Relaxed structures: Sn4S5Se3

One point defect at a time was put into Sn4S5Se3: S vacancy (site 1 of 5); Sn-on-Se antisite (site 3 of 3); Se-on-Sn antisite (site 2 of 4). The perfect cell has 36 atoms. Its lattice was held, and the atoms relaxed.

Sn4S5Se3 (P3m1), relaxed in PBE+D3(BJ) (VASP):
{"group": "P3m1", "cell": {"a": 3.729, "c": 23.641}, "sites": [["S", "1a", 0, 0, 0.2517], ["S", "1a", 0, 0, 0.4946], ["S", "1a", 0, 0, 0.9981], ["S", "1b", "1/3", "2/3", 0.375], ["S", "1b", "1/3", "2/3", 0.8796], ["Se", "1a", 0, 0, 0.7489], ["Se", "1c", "2/3", "1/3", 0.1287], ["Se", "1c", "2/3", "1/3", 0.6254], ["Sn", "1b", "1/3", "2/3", 0.0601], ["Sn", "1b", "1/3", "2/3", 0.5567], ["Sn", "1c", "2/3", "1/3", 0.3135], ["Sn", "1c", "2/3", "1/3", 0.8178]]}

Sn4S5Se3 (P3m1), relaxed in LDA (CP2K):
{"group": "P3m1", "cell": {"a": 3.695, "c": 23.086}, "sites": [["S", "1a", 0, 0, 0.0034], ["S", "1a", 0, 0, 0.5079], ["S", "1a", 0, 0, 0.7486], ["S", "1b", "1/3", "2/3", 0.1179], ["S", "1b", "1/3", "2/3", 0.6235], ["Se", "1a", 0, 0, 0.2499], ["Se", "1c", "2/3", "1/3", 0.3759], ["Se", "1c", "2/3", "1/3", 0.8715], ["Sn", "1b", "1/3", "2/3", 0.4448], ["Sn", "1b", "1/3", "2/3", 0.9403], ["Sn", "1c", "2/3", "1/3", 0.1806], ["Sn", "1c", "2/3", "1/3", 0.6857]]}

A neutral S vacancy (site 1 of 5) in Sn4S5Se3 (P3m1), 36-atom cell, relaxed in PBE+D3(BJ) (VASP):
35
Lattice="5.5942 3.2298 0 5.5942 -3.2298 0 0 0 -23.6406" pbc="T T T"
Sn 1.786 1.031 -22.235
Sn 5.515 1.035 -22.25
Sn 9.248 1.028 -22.25
Se 5.503 -1.13 -20.625
Se 3.66 2.113 -20.624
Se 7.367 2.1 -20.625
S 7.308 -0.242 -17.785
S 3.444 -0.01 -17.785
S 5.37 3.1 -17.347
Sn 5.279 -0.978 -16.459
Sn 7.387 1.831 -16.459
Sn 3.515 2.029 -15.638
S 3.601 -1.773 -14.735
S 5.859 0.775 -14.735
S 0.178 0.103 -11.984
S 3.874 0.119 -11.956
S 7.635 0.066 -11.956
Sn 3.889 -2.069 -10.511
Sn 2.025 1.169 -10.46
Sn 5.747 1.172 -10.511
Se 2.012 -1.008 -8.875
Se 5.728 -0.984 -8.875
Se 3.899 2.251 -8.859
Se 0.053 0.03 -5.959
Se 3.78 0.029 -5.962
Se 7.509 0.029 -5.962
Sn 5.641 -1.05 -4.329
Sn 1.911 -1.049 -4.329
Sn 3.775 2.179 -4.331
S 3.769 -2.131 -2.871
S 1.906 1.1 -2.87
S 5.633 1.099 -2.871
S 3.651 -0.041 -0.069
S 7.384 -0.047 -0.069
S 5.525 3.19 -0.078

A neutral S vacancy (site 1 of 5) in Sn4S5Se3 (P3m1), 36-atom cell, relaxed in LDA (CP2K):
35
Lattice="5.5425 3.1999 0 5.5425 -3.1999 0 0 0 -23.0861" pbc="T T T"
Sn 1.777 1.026 -21.729
Sn 5.471 1.03 -21.743
Sn 9.17 1.022 -21.743
Se 5.458 -1.115 -20.152
Se 7.306 2.084 -20.152
Se 3.633 2.097 -20.149
S 7.225 -0.234 -17.382
S 3.41 -0.026 -17.382
S 5.32 3.072 -16.962
Sn 5.223 -0.977 -16.062
Sn 7.308 1.812 -16.062
Sn 3.478 2.008 -15.288
S 3.554 -1.772 -14.368
S 5.785 0.764 -14.368
S 0.18 0.104 -11.743
S 3.848 0.123 -11.719
S 7.573 0.071 -11.719
Sn 3.858 -2.048 -10.283
Sn 5.698 1.165 -10.283
Sn 2.014 1.162 -10.238
Se 1.998 -0.994 -8.683
Se 5.681 -0.973 -8.683
Se 3.868 2.233 -8.662
Se 0.048 0.027 -5.785
Se 3.74 0.026 -5.787
Se 7.435 0.026 -5.787
Sn 1.889 -1.042 -4.185
Sn 5.585 -1.043 -4.185
Sn 3.736 2.157 -4.186
S 3.728 -2.114 -2.741
S 1.883 1.087 -2.739
S 5.576 1.085 -2.741
S 3.625 -0.037 -0.105
S 7.323 -0.043 -0.105
S 5.481 3.164 -0.115

A neutral Sn-on-Se antisite (site 3 of 3) in Sn4S5Se3 (P3m1), 36-atom cell, relaxed in PBE+D3(BJ) (VASP):
36
Lattice="5.5942 3.2298 0 5.5942 -3.2298 0 0 0 -23.6406" pbc="T T T"
S 3.709 -0.028 -23.591
S 7.448 -0.028 -23.591
S 5.578 3.219 -23.595
Sn 1.849 1.056 -22.119
Sn 5.578 1.054 -22.134
Sn 9.308 1.056 -22.119
Se 5.579 -1.09 -20.505
Se 3.721 2.133 -20.506
Se 7.436 2.133 -20.506
S 5.588 -3.187 -17.682
S 3.722 0.044 -17.682
S 7.453 0.044 -17.682
Sn 1.858 -1.031 -16.222
Sn 5.588 -1.032 -16.224
Sn 9.317 -1.031 -16.222
S 3.724 -2.103 -14.768
S 7.451 -2.103 -14.768
S 5.588 1.124 -14.767
S 5.589 -3.111 -12.054
S 3.711 0.113 -12.042
S 7.468 0.113 -12.042
Sn 7.452 -2.05 -10.584
Sn 3.726 -2.05 -10.583
Sn 5.589 1.225 -10.619
Se 5.589 -0.937 -8.973
Se 1.859 -0.978 -8.898
Se 9.318 -0.978 -8.898
Sn 5.585 -2.877 -6.721
Se 3.979 -0.588 -5.946
Se 7.182 -0.583 -5.944
Sn 3.803 2.093 -4.312
Sn 7.357 2.092 -4.311
Sn 5.579 -1.05 -3.765
S 1.96 0.97 -2.742
S 9.199 0.969 -2.74
S 5.579 1.053 -2.547

A neutral Sn-on-Se antisite (site 3 of 3) in Sn4S5Se3 (P3m1), 36-atom cell, relaxed in LDA (CP2K):
36
Lattice="5.5425 3.1999 0 5.5425 -3.1999 0 0 0 -23.0861" pbc="T T T"
S 3.68 -0.021 -23.075
S 7.378 -0.022 -23.075
S 11.071 -0.006 -23.078
Sn 5.529 1.048 -21.623
Sn 1.834 1.052 -21.612
Sn 9.224 1.052 -21.613
Se 5.529 -1.077 -20.029
Se 3.688 2.119 -20.032
Se 7.371 2.119 -20.032
S 5.534 -3.155 -17.281
S 3.686 0.047 -17.28
S 7.383 0.047 -17.28
Sn 1.84 -1.019 -15.832
Sn 5.535 -1.02 -15.834
Sn 9.229 -1.019 -15.832
S 3.689 -2.081 -14.395
S 7.38 -2.081 -14.395
S 5.535 1.117 -14.394
S 5.535 -3.085 -11.811
S 3.672 0.115 -11.8
S 7.398 0.115 -11.8
Sn 3.694 -2.028 -10.355
Sn 7.376 -2.029 -10.355
Sn 5.535 1.214 -10.381
Se 5.535 -0.932 -8.774
Se 1.842 -0.96 -8.701
Se 9.227 -0.96 -8.701
Sn 5.533 -2.881 -6.534
Se 3.954 -0.577 -5.783
Se 7.107 -0.574 -5.782
Sn 3.755 2.062 -4.185
Sn 7.306 2.062 -4.184
Sn 5.531 -1.055 -3.64
S 1.942 0.943 -2.623
S 9.12 0.942 -2.623
S 5.53 1.044 -2.46

A neutral Se-on-Sn antisite (site 2 of 4) in Sn4S5Se3 (P3m1), 36-atom cell, relaxed in PBE+D3(BJ) (VASP):
{"group": "P31m", "cell": {"a": 6.46, "c": 23.641}, "sites": [["S", "1a", 0, 0, 0.1201], ["S", "1a", 0, 0, 0.6253], ["S", "2b", "1/3", "2/3", 0.1201], ["S", "2b", "1/3", "2/3", 0.625], ["S", "3c", 0, 0.6648, 0.0016], ["S", "3c", 0, 0.6658, 0.7486], ["S", "3c", 0, 0.6668, 0.5054], ["Se", "1a", 0, 0, 0.9351], ["Se", "3c", 0, 0.3243, 0.8718], ["Se", "3c", 0, 0.3334, 0.3745], ["Se", "3c", 0, 0.6665, 0.2508], ["Sn", "1a", 0, 0, 0.4432], ["Sn", "2b", "1/3", "2/3", 0.4432], ["Sn", "2b", "1/3", "2/3", 0.9431], ["Sn", "3c", 0, 0.3331, 0.1818], ["Sn", "3c", 0, 0.3337, 0.6866]]}

A neutral Se-on-Sn antisite (site 2 of 4) in Sn4S5Se3 (P3m1), 36-atom cell, relaxed in LDA (CP2K):
{"group": "P31m", "cell": {"a": 6.4, "c": 23.086}, "sites": [["S", "1a", 0, 0, 0.376], ["S", "1a", 0, 0, 0.8824], ["S", "2b", "1/3", "2/3", 0.3763], ["S", "2b", "1/3", "2/3", 0.8826], ["S", "3c", 0, 0.3331, 0.4922], ["S", "3c", 0, 0.3343, 0.251], ["S", "3c", 0, 0.336, 0.997], ["Se", "1a", 0, 0, 0.0631], ["Se", "3c", 0, 0.3336, 0.7505], ["Se", "3c", 0, 0.6665, 0.6242], ["Se", "3c", 0, 0.6748, 0.1282], ["Sn", "1a", 0, 0, 0.5554], ["Sn", "2b", "1/3", "2/3", 0.0571], ["Sn", "2b", "1/3", "2/3", 0.5552], ["Sn", "3c", 0, 0.6663, 0.314], ["Sn", "3c", 0, 0.667, 0.8199]]}
